Relaxed structures: RuMoCN

In RuMoCN, every Mo atom was replaced by Ti, V or W. Each began in the structure of RuMoCN, and the atoms and the lattice relaxed within its symmetry.

RuMoCN (P3m1), unstable to distortion according to a learned potential, relaxed in r2SCAN (VASP):
{"group": "P3m1", "cell": {"a": 2.871, "c": 11.301}, "sites": [["C", "1a", 0, 0, 0.6265], ["C", "1a", 0, 0, 0.8803], ["Mo", "1b", "1/3", "2/3", 0.2505], ["Mo", "1b", "1/3", "2/3", 0.5029], ["N", "1c", "2/3", "1/3", 0.1392], ["N", "1c", "2/3", "1/3", 0.37], ["Ru", "1b", "1/3", "2/3", 0.7481], ["Ru", "1b", "1/3", "2/3", 0.9824]]}

RuMoCN (P3m1), unstable to distortion according to a learned potential, relaxed in PBEsol (GPAW):
{"group": "P3m1", "cell": {"a": 2.847, "c": 11.213}, "sites": [["C", "1a", 0, 0, 0.6262], ["C", "1a", 0, 0, 0.879], ["Mo", "1b", "1/3", "2/3", 0.2504], ["Mo", "1b", "1/3", "2/3", 0.5025], ["N", "1c", "2/3", "1/3", 0.1383], ["N", "1c", "2/3", "1/3", 0.3701], ["Ru", "1b", "1/3", "2/3", 0.7491], ["Ru", "1b", "1/3", "2/3", 0.9845]]}

RuTiCN (P3m1), relaxed in r2SCAN (VASP):
{"group": "P3m1", "cell": {"a": 2.91, "c": 10.927}, "sites": [["C", "1a", 0, 0, 0.6289], ["C", "1a", 0, 0, 0.8845], ["N", "1c", "2/3", "1/3", 0.1435], ["N", "1c", "2/3", "1/3", 0.3787], ["Ru", "1b", "1/3", "2/3", 0.743], ["Ru", "1b", "1/3", "2/3", 0.987], ["Ti", "1b", "1/3", "2/3", 0.2415], ["Ti", "1b", "1/3", "2/3", 0.493]]}

RuTiCN (P3m1), relaxed in PBEsol (GPAW):
{"group": "P3m1", "cell": {"a": 2.875, "c": 10.88}, "sites": [["C", "1a", 0, 0, 0.6297], ["C", "1a", 0, 0, 0.8822], ["N", "1c", "2/3", "1/3", 0.1407], ["N", "1c", "2/3", "1/3", 0.3764], ["Ru", "1b", "1/3", "2/3", 0.7457], ["Ru", "1b", "1/3", "2/3", 0.9896], ["Ti", "1b", "1/3", "2/3", 0.2424], ["Ti", "1b", "1/3", "2/3", 0.4933]]}

RuVCN (P3m1), relaxed in PBEsol (GPAW):
{"group": "P3m1", "cell": {"a": 2.801, "c": 10.748}, "sites": [["C", "1a", 0, 0, 0.6197], ["C", "1a", 0, 0, 0.8789], ["N", "1c", "2/3", "1/3", 0.1447], ["N", "1c", "2/3", "1/3", 0.3745], ["Ru", "1b", "1/3", "2/3", 0.7441], ["Ru", "1b", "1/3", "2/3", 0.9952], ["V", "1b", "1/3", "2/3", 0.2484], ["V", "1b", "1/3", "2/3", 0.4945]]}

RuWCN (P3m1), unstable to distortion according to a learned potential, relaxed in PBEsol (GPAW):
{"group": "P3m1", "cell": {"a": 2.855, "c": 11.31}, "sites": [["C", "1a", 0, 0, 0.6254], ["C", "1a", 0, 0, 0.8787], ["N", "1c", "2/3", "1/3", 0.1394], ["N", "1c", "2/3", "1/3", 0.3699], ["Ru", "1b", "1/3", "2/3", 0.7496], ["Ru", "1b", "1/3", "2/3", 0.9823], ["W", "1b", "1/3", "2/3", 0.2502], ["W", "1b", "1/3", "2/3", 0.5045]]}

RuVCN (P3m1), held on the lattice of RuMoCN, relaxed in r2SCAN (VASP):
{"group": "P3m1", "cell": {"a": 2.871, "c": 11.301}, "sites": [["C", "1a", 0, 0, 0.6214], ["C", "1a", 0, 0, 0.8808], ["N", "1c", "2/3", "1/3", 0.1529], ["N", "1c", "2/3", "1/3", 0.3792], ["Ru", "1b", "1/3", "2/3", 0.7397], ["Ru", "1b", "1/3", "2/3", 0.9847], ["V", "1b", "1/3", "2/3", 0.2481], ["V", "1b", "1/3", "2/3", 0.4932]]}

RuVCN (P3m1), held on the lattice of RuMoCN, relaxed in PBEsol (GPAW):
{"group": "P3m1", "cell": {"a": 2.847, "c": 11.212}, "sites": [["C", "1a", 0, 0, 0.6219], ["C", "1a", 0, 0, 0.8794], ["N", "1c", "2/3", "1/3", 0.1491], ["N", "1c", "2/3", "1/3", 0.3767], ["Ru", "1b", "1/3", "2/3", 0.7419], ["Ru", "1b", "1/3", "2/3", 0.9892], ["V", "1b", "1/3", "2/3", 0.248], ["V", "1b", "1/3", "2/3", 0.4937]]}
